Relaxed structures: LaNiInGa

In LaNiInGa, every Ni atom was replaced by Co or Pd. Each began in the structure of LaNiInGa, and the atoms and the lattice relaxed within its symmetry.

LaPdInGa (Cmmm), held on the lattice of LaNiInGa, relaxed in PBEsol (VASP):
{"group": "Cmmm", "cell": {"a": 4.316, "b": 17.948, "c": 4.349}, "sites": [["Ga", "4j", 0, 0.2827, 0.5], ["In", "2b", 0, 0.5, 0], ["In", "2d", 0, 0, 0.5], ["La", "4i", 0, 0.1499, 0], ["Pd", "4j", 0, 0.4151, 0.5]]}
